Relaxed structures: KErTe2

Films of KErTe2 with (11-20) faces were cut to different thicknesses. Each has the bulk's composition, and bare surfaces. The in-plane lattice was held at the bulk's, and all atoms relaxed.

KErTe2 (R-3m), spin-polarized, relaxed in r2SCAN (VASP):
{"group": "R-3m", "cell": {"a": 4.468, "c": 24.664}, "sites": [["Er", "3b", 0, 0, 0.5], ["K", "3a", 0, 0, 0], ["Te", "6c", 0, 0, 0.2363]]}

The (11-20) surface of KErTe2 (R-3m), 4.4 Å film, spin-polarized, relaxed in PBEsol (VASP):
8
Lattice="8.5085 -0.0023 0 -2.2933 7.3027 0 0 0 15.2086" pbc="T T F"
Te 1.932 1.464 6.285
Te 4.284 5.837 6.285
K -1.147 3.651 6.39
Er 4.254 -0.001 7.38
Er 3.108 3.65 7.829
K 0 0 8.818
Te 5.43 2.185 8.924
Te 0.785 5.115 8.924
